Relaxed structures: Pb3SnSe4

The amount of Bi in Pb3SnSe4 was varied, by putting it in place of one Pb atom (site 2 of 2) in cells of 32 and 16 atoms. In each cell the atoms and the lattice relaxed.

Pb3SnSe4 (Cmmm), relaxed in r2SCAN (our DFT code):
{"group": "Cmmm", "cell": {"a": 8.689, "b": 12.281, "c": 4.341}, "sites": [["Pb", "2a", 0, 0, 0], ["Pb", "4f", 0.25, 0.25, 0.5], ["Se", "4h", 0.2448, 0.5, 0.5], ["Se", "4i", 0, 0.2527, 0], ["Sn", "2b", 0, 0.5, 0]]}

Pb3SnSe4 (Cmmm), relaxed in optB86b-vdW (VASP):
{"group": "Cmmm", "cell": {"a": 8.653, "b": 12.228, "c": 4.322}, "sites": [["Pb", "2a", 0, 0, 0], ["Pb", "4f", 0.25, 0.25, 0.5], ["Se", "4h", 0.2449, 0.5, 0.5], ["Se", "4i", 0, 0.2526, 0], ["Sn", "2b", 0, 0.5, 0]]}

Pb3SnSe4 (Cmmm), relaxed in optPBE-vdW (VASP):
{"group": "Cmmm", "cell": {"a": 8.786, "b": 12.424, "c": 4.393}, "sites": [["Pb", "2a", 0, 0, 0], ["Pb", "4f", 0.25, 0.25, 0.5], ["Se", "4h", 0.2454, 0.5, 0.5], ["Se", "4i", 0, 0.2523, 0], ["Sn", "2b", 0, 0.5, 0]]}

Pb3SnSe4 (Cmmm), relaxed in HSE12 (our DFT code):
{"group": "Cmmm", "cell": {"a": 8.67, "b": 12.259, "c": 4.333}, "sites": [["Pb", "2a", 0, 0, 0], ["Pb", "4f", 0.25, 0.25, 0.5], ["Se", "4h", 0.245, 0.5, 0.5], ["Se", "4i", 0, 0.2525, 0], ["Sn", "2b", 0, 0.5, 0]]}

Pb3SnSe4 (Cmmm), relaxed in HSE06 (our DFT code):
{"group": "Cmmm", "cell": {"a": 8.676, "b": 12.271, "c": 4.336}, "sites": [["Pb", "2a", 0, 0, 0], ["Pb", "4f", 0.25, 0.25, 0.5], ["Se", "4h", 0.2449, 0.5, 0.5], ["Se", "4i", 0, 0.2526, 0], ["Sn", "2b", 0, 0.5, 0]]}

Pb3SnSe4 (Cmmm), relaxed in LDA (CP2K):
{"group": "Cmmm", "cell": {"a": 8.459, "b": 11.949, "c": 4.221}, "sites": [["Pb", "2a", 0, 0, 0], ["Pb", "4f", 0.25, 0.25, 0.5], ["Se", "4h", 0.2456, 0.5, 0.5], ["Se", "4i", 0, 0.2523, 0], ["Sn", "2b", 0, 0.5, 0]]}

Bi substituting for Pb (site 2 of 2) in Pb3SnSe4 (Cmmm), 8.33% Bi, relaxed in r2SCAN (our DFT code):
{"group": "C2/m", "cell": {"a": 15.073, "b": 17.192, "c": 8.762, "beta": 125.5}, "sites": [["Bi", "2d", 0, 0.5, 0.5], ["Pb", "2a", 0, 0, 0], ["Pb", "2b", 0, 0.5, 0], ["Pb", "2c", 0, 0, 0.5], ["Pb", "4g", 0, 0.2484, 0], ["Pb", "4h", 0, 0.25, 0.5], ["Pb", "8j", 0.2498, 0.1248, 0.9986], ["Se", "4i", 0.2457, 0.5, 0.7432], ["Se", "4i", 0.2494, 0, 0.7461], ["Se", "8j", 0.0025, 0.1259, 0.2504], ["Se", "8j", 0.0028, 0.3787, 0.2596], ["Se", "8j", 0.2494, 0.2504, 0.2574], ["Sn", "8j", 0.2498, 0.126, 0.5009]]}

Bi substituting for Pb (site 2 of 2) in Pb3SnSe4 (Cmmm), 8.33% Bi, relaxed in PBEsol (our DFT code):
{"group": "C2/m", "cell": {"a": 14.891, "b": 16.961, "c": 8.67, "beta": 125.52}, "sites": [["Bi", "2a", 0, 0, 0], ["Pb", "2b", 0, 0.5, 0], ["Pb", "2c", 0, 0, 0.5], ["Pb", "2d", 0, 0.5, 0.5], ["Pb", "4g", 0, 0.2504, 0], ["Pb", "4h", 0, 0.2505, 0.5], ["Pb", "8j", 0.2498, 0.3746, 0.0012], ["Se", "4i", 0.2459, 0, 0.2506], ["Se", "4i", 0.2495, 0.5, 0.2549], ["Se", "8j", 0.0026, 0.1218, 0.2468], ["Se", "8j", 0.0029, 0.3743, 0.255], ["Se", "8j", 0.2495, 0.2499, 0.7432], ["Sn", "8j", 0.2493, 0.3745, 0.4981]]}

Bi substituting for Pb (site 2 of 2) in Pb3SnSe4 (Cmmm), 8.33% Bi, relaxed in optB86b-vdW (VASP):
{"group": "C2/m", "cell": {"a": 15.025, "b": 17.103, "c": 8.746, "beta": 125.55}, "sites": [["Bi", "2d", 0, 0.5, 0.5], ["Pb", "2a", 0, 0, 0], ["Pb", "2b", 0, 0.5, 0], ["Pb", "2c", 0, 0, 0.5], ["Pb", "4g", 0, 0.2495, 0], ["Pb", "4h", 0, 0.2496, 0.5], ["Pb", "8j", 0.2496, 0.1254, 0.9984], ["Se", "4i", 0.246, 0.5, 0.7418], ["Se", "4i", 0.2495, 0, 0.7446], ["Se", "8j", 0.0023, 0.3782, 0.2581], ["Se", "8j", 0.0026, 0.1257, 0.2507], ["Se", "8j", 0.2495, 0.2502, 0.2552], ["Sn", "8j", 0.2495, 0.1254, 0.5008]]}

Bi substituting for Pb (site 2 of 2) in Pb3SnSe4 (Cmmm), 8.33% Bi, relaxed in optPBE-vdW (VASP):
{"group": "C2/m", "cell": {"a": 15.245, "b": 17.427, "c": 8.84, "beta": 125.44}, "sites": [["Bi", "2d", 0, 0.5, 0.5], ["Pb", "2a", 0, 0, 0], ["Pb", "2b", 0, 0.5, 0], ["Pb", "2c", 0, 0, 0.5], ["Pb", "4g", 0, 0.2484, 0], ["Pb", "4h", 0, 0.2499, 0.5], ["Pb", "8j", 0.2496, 0.1252, 0.9988], ["Se", "4i", 0.246, 0.5, 0.7422], ["Se", "4i", 0.2494, 0, 0.745], ["Se", "8j", 0.002, 0.1259, 0.2504], ["Se", "8j", 0.0026, 0.3786, 0.259], ["Se", "8j", 0.2494, 0.2503, 0.2548], ["Sn", "8j", 0.2499, 0.1253, 0.5007]]}

Bi substituting for Pb (site 2 of 2) in Pb3SnSe4 (Cmmm), 8.33% Bi, relaxed in HSE06 (our DFT code):
{"group": "C2/m", "cell": {"a": 14.991, "b": 17.373, "c": 8.65, "beta": 125.1}, "sites": [["Bi", "2c", 0, 0, 0.5], ["Pb", "2a", 0, 0, 0], ["Pb", "2b", 0, 0.5, 0], ["Pb", "2d", 0, 0.5, 0.5], ["Pb", "4g", 0, 0.2516, 0], ["Pb", "4h", 0, 0.2502, 0.5], ["Pb", "8j", 0.2494, 0.3753, 0.9985], ["Se", "4i", 0.2449, 0, 0.7414], ["Se", "4i", 0.2494, 0.5, 0.7454], ["Se", "8j", 0.0019, 0.3741, 0.2499], ["Se", "8j", 0.0031, 0.1212, 0.2606], ["Se", "8j", 0.2494, 0.2498, 0.2559], ["Sn", "8j", 0.2497, 0.1259, 0.4992]]}

Bi substituting for Pb (site 2 of 2) in Pb3SnSe4 (Cmmm), 8.33% Bi, relaxed in LDA (CP2K):
{"group": "C2/m", "cell": {"a": 14.697, "b": 16.744, "c": 8.551, "beta": 125.54}, "sites": [["Bi", "2c", 0, 0, 0.5], ["Pb", "2a", 0, 0, 0], ["Pb", "2b", 0, 0.5, 0], ["Pb", "2d", 0, 0.5, 0.5], ["Pb", "4g", 0, 0.2516, 0], ["Pb", "4h", 0, 0.2503, 0.5], ["Pb", "8j", 0.2497, 0.3746, 0.9983], ["Se", "4i", 0.248, 0, 0.7444], ["Se", "4i", 0.2496, 0.5, 0.7453], ["Se", "8j", 0.002, 0.1228, 0.2556], ["Se", "8j", 0.0024, 0.3745, 0.251], ["Se", "8j", 0.2496, 0.2498, 0.2547], ["Sn", "8j", 0.2496, 0.3745, 0.5009]]}

Bi substituting for Pb (site 2 of 2) in Pb3SnSe4 (Cmmm), 16.7% Bi, spin-polarized, relaxed in r2SCAN (our DFT code) (doubtful):
16
Lattice="0 0 8.6457 4.3661 -6.1395 4.3229 4.3464 6.1255 4.3229" pbc="T T T"
Pb 0 0 0
Pb 2.183 -3.07 2.161
Bi 2.173 3.063 2.161
Pb 0 0 4.323
Sn 4.356 -0.007 4.323
Se 4.317 3.026 4.288
Se 4.396 -3.04 4.358
Pb 2.183 -3.07 6.484
Se 6.488 -0.061 6.484
Se 2.226 -0.003 6.484
Pb 2.173 3.063 6.484
Se 4.396 -3.04 8.611
Sn 4.356 -0.007 8.646
Se 4.317 3.026 8.681
Se 2.225 0.047 10.807
Se 6.487 -0.011 10.807

Bi substituting for Pb (site 2 of 2) in Pb3SnSe4 (Cmmm), 16.7% Bi, spin-polarized, relaxed in PBEsol (our DFT code):
16
Lattice="0 0 8.5636 4.295 -6.0623 4.2818 4.2954 6.0626 4.2818" pbc="T T T"
Pb 0 0 0
Pb 2.148 -3.031 2.141
Bi 2.148 3.031 2.141
Se 4.327 -2.997 4.313
Pb 0 0 4.282
Sn 4.295 0 4.282
Se 4.264 2.997 4.25
Pb 2.148 -3.031 6.423
Se 2.197 0 6.423
Se 6.395 -0.045 6.423
Pb 2.148 3.031 6.423
Se 4.327 -2.997 8.532
Sn 4.295 0 8.564
Se 4.264 2.997 8.595
Se 2.196 0.046 10.705
Se 6.394 0 10.705

Bi substituting for Pb (site 2 of 2) in Pb3SnSe4 (Cmmm), 16.7% Bi, spin-polarized, relaxed in optB86b-vdW (VASP):
16
Lattice="0 0 8.6444 4.3237 -6.1114 4.3222 4.3341 6.1187 4.3222" pbc="T T T"
Pb 0 0 0
Pb 2.162 -3.056 2.161
Bi 2.167 3.059 2.161
Pb 0 0 4.322
Sn 4.329 0.004 4.322
Se 4.301 3.03 4.292
Se 4.357 -3.023 4.353
Pb 2.162 -3.056 6.483
Se 2.209 0.002 6.483
Se 6.449 -0.039 6.483
Pb 2.167 3.059 6.483
Se 4.357 -3.023 8.614
Sn 4.329 0.004 8.644
Se 4.301 3.03 8.675
Se 2.208 0.047 10.805
Se 6.449 0.006 10.805

Bi substituting for Pb (site 2 of 2) in Pb3SnSe4 (Cmmm), 16.7% Bi, spin-polarized, relaxed in optPBE-vdW (VASP):
16
Lattice="0 0 8.7791 4.3875 -6.2031 4.3896 4.3966 6.2096 4.3896" pbc="T T T"
Pb 0 0 0
Pb 2.194 -3.102 2.195
Bi 2.198 3.105 2.195
Se 4.425 -3.071 4.424
Pb 0 0 4.39
Sn 4.392 0.003 4.39
Se 4.36 3.077 4.355
Pb 2.194 -3.102 6.584
Se 2.238 0.002 6.584
Se 6.547 -0.048 6.584
Pb 2.198 3.105 6.584
Se 4.425 -3.071 8.744
Sn 4.392 0.003 8.779
Se 4.36 3.077 8.814
Se 6.546 0.005 10.974
Se 2.237 0.054 10.974

Bi substituting for Pb (site 2 of 2) in Pb3SnSe4 (Cmmm), 16.7% Bi, spin-polarized, relaxed in HSE12 (VASP):
16
Lattice="0 0 8.6503 4.3136 -6.1067 4.3252 4.3228 6.1132 4.3252" pbc="T T T"
Pb 0 0 0
Pb 2.157 -3.053 2.163
Bi 2.161 3.057 2.163
Pb 0 0 4.325
Sn 4.318 0.003 4.325
Se 4.279 3.027 4.283
Se 4.358 -3.021 4.367
Pb 2.157 -3.053 6.488
Se 6.434 -0.055 6.488
Se 2.204 0.002 6.488
Pb 2.161 3.057 6.488
Se 4.358 -3.021 8.609
Sn 4.318 0.003 8.65
Se 4.279 3.027 8.692
Se 6.432 0.005 10.813
Se 2.202 0.062 10.813

Bi substituting for Pb (site 2 of 2) in Pb3SnSe4 (Cmmm), 16.7% Bi, spin-polarized, relaxed in LDA (CP2K):
16
Lattice="0 0 8.5703 4.1881 -5.9805 4.2852 4.185 5.9781 4.2852" pbc="T T T"
Pb 0 0 0
Pb 2.094 -2.99 2.143
Bi 2.092 2.989 2.143
Pb 0 0 4.285
Sn 4.187 -0.001 4.285
Se 4.171 2.962 4.273
Pb 2.094 -2.99 6.428
Se 2.129 -0.001 6.428
Se 6.244 -0.024 6.428
Pb 2.092 2.989 6.428
Se 4.202 -2.964 8.558
Sn 4.187 -0.001 8.57
Se 4.171 2.962 8.583
Se 2.129 0.022 10.713
Se 6.244 -0.002 10.713
Se 4.202 -2.964 12.868
